Relaxed structures: Ba3O2S

In Ba3O2S, every S atom was replaced by Se or Te. Each began in the structure of Ba3O2S, and the atoms and the lattice relaxed within its symmetry.

Ba3O2Se (I4/mmm), held on the lattice of Ba3O2S, relaxed in PBEsol (VASP):
{"group": "I4/mmm", "cell": {"a": 4.196, "c": 17.375}, "sites": [["Ba", "2a", 0, 0, 0], ["Ba", "4e", 0, 0, 0.3207], ["O", "4e", 0, 0, 0.1729], ["Se", "2b", 0, 0, 0.5]]}
